Crystal record: Cd3Pb2Sn3S8 (Pmm2)

This crystal was modelled from Pb5Sn3S8 (Pmm2; itself made from PbS by substitution) by replacing 60% of the Pb by Cd in an ordered pattern.

How was it computed?
The geometry is from r2SCAN (VASP, 450 eV cutoff) under symmetry constraints. Values from PBEsol (GPAW) and the machine-learned potential PET-OMat-S follow a separate relaxation.

Computing times, on virtual CPUs of a shared AMD EPYC server
Method | k-points | One run
r2SCAN (VASP) | 7×2×3 | not given
r2SCAN (GPAW) | 7×2×3 | 6.7 min on 8 CPUs
PBEsol (GPAW) | 7×2×3 | 4.3 min on 4 CPUs
SCAN (VASP) | 7×2×3 | not given
SCAN+rVV10 (VASP) | 7×2×3 | not given
revM06 (VASP) | 4×1×2 | not given
HSE06 (VASP) | 4×1×2 | not given
PET-OMat-S | n/a | under 1 s on 1 CPU
One run is the wall time to compute the 16-atom cell from scratch, at fixed geometry with those k-points, plus any analysis of its bands, orbitals and charges, which differs between methods.

The formation energy's elemental references include the S8 molecule.

What does the calculation predict?
Property | Method and value
Formation energy (eV/atom) | r2SCAN gives −0.542, PBEsol gives −0.480, PET-OMat-S gives −0.454
Volume per atom (Å³) | r2SCAN gives 23.65, PBEsol gives 22.65, PET-OMat-S gives 24.55

It has no band gap in r2SCAN.

What is known of its stability?
At 0 K, PET-OMat-S finds it unstable, with imaginary vibration at the zone centre (down to 39i cm⁻¹). Its r2SCAN energy of mixing from Pb5Sn3S8 and Cd5Sn3S8 in the Pmm2 structure is +31 meV/atom.

Where are the atoms?
The crystal is orthorhombic (Pmm2). Its primitive cell in fractional coordinates:
a, b, c = 4.045, 11.497, 8.134 Å; α, β, γ = 90°, 90°, 90°
S 0 0.7584 0.4919
S 0.5 0.5 0.252
S 0 0.241 0.0073
S 0.5 0 0.7488
S 0 0.759 0.0073
S 0.5 0.5 0.7162
S 0 0.2416 0.4919
S 0.5 0 0.2506
Sn 0.5 0.2406 0.2538
Sn 0.5 0.7594 0.2538
Sn 0 0.5 0.0152
Cd 0 0 0.0019
Cd 0 0.5 0.5061
Cd 0 0 0.505
Pb 0.5 0.7523 0.749
Pb 0.5 0.2477 0.749

Cd has 6 S at 2.65 to 2.97 Å; Sn has 6 S at 2.77 to 3.16 Å; Pb has 6 S at 2.85 to 2.92 Å.